Relaxed structures: Pt4GeSi3

Shear strain was applied to Pt4GeSi3 between [100] and [001]. The strain is the decrease of the right angle between them, in hundredths of a radian. Indices refer to the conventional cell of the ordered crystal (Cm). Only the atoms relaxed in the strained cells.

Pt4GeSi3 (Cm), +2.25% shear strain between [100] and [001], relaxed in PBEsol (GPAW):
{"group": "Cm", "cell": {"a": 11.259, "b": 7.254, "c": 5.983, "beta": 91.24}, "sites": [["Ge", "2a", 0.2147, 0, 0.5897], ["Ge", "2a", 0.4642, 0.5, 0.9137], ["Pt", "2a", 0.1242, 0, 0.1958], ["Pt", "2a", 0.1246, 0.5, 0.1975], ["Pt", "2a", 0.3715, 0.5, 0.312], ["Pt", "2a", 0.3777, 0, 0.2974], ["Pt", "4b", 0.1261, 0.2626, 0.8111], ["Pt", "4b", 0.3761, 0.246, 0.687], ["Si", "2a", 0.2156, 0.5, 0.5832], ["Si", "2a", 0.4644, 0, 0.9148], ["Si", "4b", 0.0342, 0.2501, 0.4155], ["Si", "4b", 0.2851, 0.2494, 0.0843]]}

Pt4GeSi3 (Cm), +4.5% shear strain between [100] and [001], relaxed in PBEsol (GPAW):
{"group": "Cm", "cell": {"a": 11.261, "b": 7.254, "c": 5.984, "beta": 92.53}, "sites": [["Ge", "2a", 0.2149, 0, 0.5909], ["Ge", "2a", 0.4635, 0.5, 0.9141], ["Pt", "2a", 0.1243, 0.5, 0.1978], ["Pt", "2a", 0.1245, 0, 0.1964], ["Pt", "2a", 0.3718, 0.5, 0.3126], ["Pt", "2a", 0.3779, 0, 0.2981], ["Pt", "4b", 0.1261, 0.2631, 0.8103], ["Pt", "4b", 0.3759, 0.2462, 0.6859], ["Si", "2a", 0.2163, 0.5, 0.5836], ["Si", "2a", 0.4637, 0, 0.9149], ["Si", "4b", 0.0339, 0.25, 0.4151], ["Si", "4b", 0.2857, 0.2496, 0.0845]]}

Pt4GeSi3 (Cm), +6.75% shear strain between [100] and [001], relaxed in PBEsol (GPAW):
{"group": "Cm", "cell": {"a": 11.265, "b": 7.254, "c": 5.986, "beta": 93.82}, "sites": [["Ge", "2a", 0.215, 0, 0.5924], ["Ge", "2a", 0.4626, 0.5, 0.9146], ["Pt", "2a", 0.1241, 0.5, 0.1981], ["Pt", "2a", 0.1251, 0, 0.1969], ["Pt", "2a", 0.3721, 0.5, 0.3132], ["Pt", "2a", 0.3783, 0, 0.2987], ["Pt", "4b", 0.126, 0.2636, 0.8095], ["Pt", "4b", 0.3758, 0.2464, 0.6847], ["Si", "2a", 0.2168, 0.5, 0.5842], ["Si", "2a", 0.4629, 0, 0.9147], ["Si", "4b", 0.0336, 0.2498, 0.4145], ["Si", "4b", 0.2862, 0.2497, 0.0849]]}
